Relaxed structures: Ti2NbN3

Films of Ti2NbN3 with (001) faces were cut to different thicknesses. Each has the bulk's composition, and bare surfaces. Indices refer to the conventional cell of the ordered crystal (Immm). On the cubic axes of the simpler crystal in which Ti and Nb aren't told apart, (001) is of the type {110}. The in-plane lattice was held at the bulk's, and all atoms relaxed.

Ti2NbN3 (Immm), relaxed in PBEsol (Quantum ESPRESSO):
{"group": "Immm", "cell": {"a": 3.007, "b": 4.27, "c": 9.077}, "sites": [["N", "2d", 0, 0.5, 0], ["N", "4j", 0, 0.5, 0.3256], ["Nb", "2a", 0, 0, 0], ["Ti", "4i", 0, 0, 0.3351]]}

The (001) surface of Ti2NbN3 (Immm), 4.5 Å film, relaxed in PBEsol (Quantum ESPRESSO):
6
Lattice="4.27 0 0 0 3.0066 0 0 0 16.1619" pbc="T T F"
N 2.135 0 6.57
Ti 0 0 6.757
N 0 1.503 8.081
Nb 2.135 1.503 8.081
Ti 0 0 9.405
N 2.135 0 9.592

The (001) surface of Ti2NbN3 (Immm), 9.1 Å film, relaxed in PBEsol (Quantum ESPRESSO):
12
Lattice="4.27 0 0 0 3.0066 0 0 0 20.7012" pbc="T T F"
N 2.135 0 6.56
Ti 0 0 6.769
Nb 2.135 1.503 8.017
N 0 1.503 8.069
Ti 0 0 9.571
N 2.135 0 9.663
N 0 1.503 11.038
Ti 2.135 1.503 11.13
N 2.135 0 12.633
Nb 0 0 12.684
Ti 2.135 1.503 13.932
N 0 1.503 14.141

The (001) surface of Ti2NbN3 (Immm), 13.6 Å film, relaxed in PBEsol (Quantum ESPRESSO):
18
Lattice="4.27 0 0 0 3.0066 0 0 0 25.2405" pbc="T T F"
N 2.135 0 6.552
Ti 0 0 6.756
Nb 2.135 1.503 8.019
N 0 1.503 8.059
Ti 0 0 9.554
N 2.135 0 9.66
N 0 1.503 11.028
Ti 2.135 1.503 11.139
Nb 0 0 12.62
N 2.135 0 12.62
Ti 2.135 1.503 14.101
N 0 1.503 14.213
N 2.135 0 15.58
Ti 0 0 15.686
N 0 1.503 17.182
Nb 2.135 1.503 17.222
Ti 0 0 18.484
N 2.135 0 18.689

The (001) surface of Ti2NbN3 (Immm), 18.2 Å film, relaxed in PBEsol (Quantum ESPRESSO):
24
Lattice="4.27 0 0 0 3.0066 0 0 0 29.7797" pbc="T T F"
N 2.135 0 6.557
Ti 0 0 6.761
Nb 2.135 1.503 8.02
N 0 1.503 8.061
Ti 0 0 9.555
N 2.135 0 9.661
N 0 1.503 11.031
Ti 2.135 1.503 11.125
Nb 0 0 12.631
N 2.135 0 12.619
Ti 2.135 1.503 14.104
N 0 1.503 14.21
N 2.135 0 15.57
Ti 0 0 15.676
Nb 2.135 1.503 17.149
N 0 1.503 17.16
Ti 0 0 18.655
N 2.135 0 18.748
N 0 1.503 20.119
Ti 2.135 1.503 20.224
N 2.135 0 21.719
Nb 0 0 21.76
Ti 2.135 1.503 23.019
N 0 1.503 23.223
